Relaxed structures: SnSi2

Biaxial strain was applied to SnSi2 in the (110) plane. Positive strain is tensile. Indices refer to the conventional cell of the ordered crystal (I41/amd). On the cubic axes of the simpler crystal in which Si and Sn aren't told apart, (110) is of the type {100}. The atoms and the rest of the lattice relaxed, so that the only stress is the imposed one.

SnSi2 (I41/amd), relaxed in AM05 (VASP):
{"group": "I4_1/amd", "origin": 2, "cell": {"a": 4.095, "c": 17.502}, "sites": [["Si", "8e", 0, 0.25, 0.2139], ["Sn", "4a", 0, 0.25, 0.875]]}

SnSi2 (I41/amd), -0.8% biaxial strain in the (110) plane, relaxed in r2SCAN (VASP):
{"group": "Fddd", "origin": 2, "cell": {"a": 5.752, "b": 5.836, "c": 17.411}, "sites": [["Si", "16g", 0.125, 0.125, 0.4639], ["Sn", "8a", 0.125, 0.125, 0.125]]}

SnSi2 (I41/amd), -0.8% biaxial strain in the (110) plane, relaxed in PBEsol (Quantum ESPRESSO):
{"group": "Fddd", "origin": 2, "cell": {"a": 5.737, "b": 5.825, "c": 17.332}, "sites": [["Si", "16g", 0.125, 0.125, 0.464], ["Sn", "8a", 0.125, 0.125, 0.125]]}

SnSi2 (I41/amd), -0.8% biaxial strain in the (110) plane, relaxed in AM05 (VASP):
{"group": "Fddd", "origin": 2, "cell": {"a": 5.745, "b": 5.831, "c": 17.363}, "sites": [["Si", "16g", 0.125, 0.125, 0.464], ["Sn", "8a", 0.125, 0.125, 0.125]]}

SnSi2 (I41/amd), +0.8% biaxial strain in the (110) plane, relaxed in r2SCAN (VASP):
{"group": "Fddd", "origin": 2, "cell": {"a": 5.761, "b": 5.845, "c": 17.692}, "sites": [["Si", "16g", 0.125, 0.125, 0.2861], ["Sn", "8b", 0.125, 0.125, 0.625]]}

SnSi2 (I41/amd), +0.8% biaxial strain in the (110) plane, relaxed in PBEsol (Quantum ESPRESSO):
{"group": "Fddd", "origin": 2, "cell": {"a": 5.742, "b": 5.83, "c": 17.611}, "sites": [["Si", "16g", 0.125, 0.125, 0.2861], ["Sn", "8b", 0.125, 0.125, 0.625]]}

SnSi2 (I41/amd), +0.8% biaxial strain in the (110) plane, relaxed in AM05 (VASP):
{"group": "Fddd", "origin": 2, "cell": {"a": 5.752, "b": 5.837, "c": 17.643}, "sites": [["Si", "16g", 0.125, 0.125, 0.2861], ["Sn", "8b", 0.125, 0.125, 0.625]]}

SnSi2 (I41/amd), +1.6% biaxial strain in the (110) plane, relaxed in r2SCAN (VASP):
{"group": "Fddd", "origin": 2, "cell": {"a": 5.723, "b": 5.891, "c": 17.833}, "sites": [["Si", "16g", 0.125, 0.125, 0.2862], ["Sn", "8b", 0.125, 0.125, 0.625]]}

SnSi2 (I41/amd), +1.6% biaxial strain in the (110) plane, relaxed in PBEsol (Quantum ESPRESSO):
{"group": "Fddd", "origin": 2, "cell": {"a": 5.702, "b": 5.876, "c": 17.751}, "sites": [["Si", "16g", 0.125, 0.125, 0.2861], ["Sn", "8b", 0.125, 0.125, 0.625]]}

SnSi2 (I41/amd), +1.6% biaxial strain in the (110) plane, relaxed in AM05 (VASP):
{"group": "Fddd", "origin": 2, "cell": {"a": 5.713, "b": 5.884, "c": 17.783}, "sites": [["Si", "16g", 0.125, 0.125, 0.2862], ["Sn", "8b", 0.125, 0.125, 0.625]]}

SnSi2 (I41/amd), +1.6% biaxial strain in the (110) plane, other dimensions held, relaxed in r2SCAN (VASP):
{"group": "Fddd", "origin": 2, "cell": {"a": 5.798, "b": 5.891, "c": 17.833}, "sites": [["Si", "16g", 0.125, 0.125, 0.2862], ["Sn", "8b", 0.125, 0.125, 0.625]]}

SnSi2 (I41/amd), +1.6% biaxial strain in the (110) plane, other dimensions held, relaxed in PBEsol (Quantum ESPRESSO):
{"group": "Fddd", "origin": 2, "cell": {"a": 5.784, "b": 5.876, "c": 17.751}, "sites": [["Si", "16g", 0.125, 0.125, 0.2862], ["Sn", "8b", 0.125, 0.125, 0.625]]}

SnSi2 (I41/amd), +1.6% biaxial strain in the (110) plane, other dimensions held, relaxed in AM05 (VASP):
{"group": "Fddd", "origin": 2, "cell": {"a": 5.791, "b": 5.884, "c": 17.783}, "sites": [["Si", "16g", 0.125, 0.125, 0.2862], ["Sn", "8b", 0.125, 0.125, 0.625]]}
